Crystal record: MnFe2Ni3 (Amm2)

The starting structure is that of Fe (Fm-3m), with 1/2 of the Fe replaced by Ni and 1/6 of the Fe replaced by Mn in one ordered arrangement.

Method
We optimised the atoms and lattice with plane-wave PBEsol in our DFT code, keeping the symmetry. We then ran the hybrid HSE06 (our DFT code) and r2SCAN (VASP) on the result. For comparison we relaxed it with the machine-learned potential PET-OMat-S.

Computing times, on virtual CPUs of a shared AMD EPYC server
Method | k-points | One run
PBEsol (our DFT code) | 11×12×12 | 2 min on 2 CPUs
r2SCAN (VASP) | 11×12×12 | not given
HSE06 (our DFT code) | 10×11×11 | 4.9 min on 16 CPUs
HISS (our DFT code) | 10×11×11 | 4.5 min on 16 CPUs
PET-OMat-S | n/a | under 1 s on 1 CPU
PBEsol+DMFT (w2dynamics) | 10×10×10 | not given
One run is the wall time to compute the 6-atom cell from scratch, at fixed geometry with those k-points, plus any analysis of its bands, orbitals and charges, which differs between methods. DMFT's k-points and times are for primitive cells, which can have fewer atoms, and one run covers its bands and all the iterations of its loop.

The formation energy's elemental references include antiferromagnetic fcc Mn. HSE06 tends to make a metal's bands too wide and its moments too large, so a GGA is often nearer to measurement. The density of states is a broadened average over interpolated bands, and can be 20% or more from the value at the Fermi level itself. Bulk MnFe2Ni3 was computed with parallel spins. At its relaxed geometry under PBEsol, the lower of two antiparallel starts ends within 15 meV per magnetic atom, so the true order is left open.

Structure
The crystal is orthorhombic (Amm2). Its primitive cell in POSCAR format:
MnFe2Ni3
1.0
3.5208 0 0
0 1.7161 5.3894
0 -1.7161 5.3894
Mn Fe Ni
1 2 3
Direct
0 0.663 0.663
0.5 0.1654 0.1654
0.5 0.8384 0.8384
0 0.9998 0.9998
0 0.3355 0.3355
0.5 0.4978 0.4978

Properties
Property | PBEsol | HSE06 | PET-OMat-S | r2SCAN
Formation energy (eV/atom) | 0.037 | n/a | −0.007 | n/a
Spin moment per atom (μB) | 1.51 | 1.96 | n/a | 1.83
Volume per atom (Å³) | 10.85 | n/a | 11.30 | n/a
Bulk modulus (GPa) | 133 | n/a | 106 | n/a
Density of states at E_F (states/eV per atom) | 1.37 | 0.30 | n/a | 0.67
Shear modulus (GPa) | 74 | n/a | 68 | n/a

It has no band gap in PBEsol, and the states at the Fermi level are mainly Ni d, Fe d and Mn d. It has none in HSE06 or HISS either. The force field MEAM disagrees on the bulk modulus, giving 170 GPa. Dynamical mean-field theory (PBEsol+DMFT in w2dynamics; U = 6.6 eV and J = 0.82 eV on Fe d; U = 6 eV and J = 0.76 eV on Mn d; U = 8.5 eV and J = 0.93 eV on Ni d) describes the paramagnet at 600 K. Such results depend on U and J. The paramagnet is a bad metal, in which d electrons of Mn and Fe scatter too strongly to form quasiparticles, so it has no mass enhancement. It has unscreened d moments of up to 2.6 μB.

Stability
At 0 K, PBEsol finds no imaginary vibration at the zone centre. In PBEsol it is unstable against its elements.